Monoclinic HfWNi4 from first principles

The starting structure is that of VNi2 (Immm), with V replaced by equal parts of Hf and W in one ordered arrangement.

Method
Structure relaxed by PBEsol in the program VASP.

Computing times, on virtual CPUs of a shared server
Method | k-points | One run
PBEsol (VASP) | 13×13×13 | 3.8 min on 6 CPUs
One run is the wall time to compute the 6-atom cell from scratch, at fixed geometry with those k-points, plus any analysis of its bands, orbitals and charges, which differs between methods.

The density of states is a broadened average over interpolated bands, and can be 20% or more from the value at the Fermi level itself. The properties listed below are for a state with no moment on Ni.

Structure
data_HfWNi4
_symmetry_space_group_name_H-M 'C2/m'
_symmetry_Int_Tables_number 12
_cell_length_a 8.402
_cell_length_b 3.122
_cell_length_c 6.36
_cell_angle_alpha 90
_cell_angle_beta 112
_cell_angle_gamma 90
loop_
_atom_site_label
_atom_site_fract_x
_atom_site_fract_y
_atom_site_fract_z
Ni1 0.6658 0 0.3133
Ni2 0.3333 0 0.1504
Hf1 0 0 0.5
W1 0 0 0

Properties
Method | Formation energy (eV/atom) | Volume per atom (Å³) | Density of states at E_F (states/eV per atom)
PBEsol | −0.276 | 12.89 | 0.49

It has no band gap in PBEsol, and the states at the Fermi level are mainly Ni d and W d. The machine-learned potential SevenNet-0 has no result, as it relaxes the parent to another structure.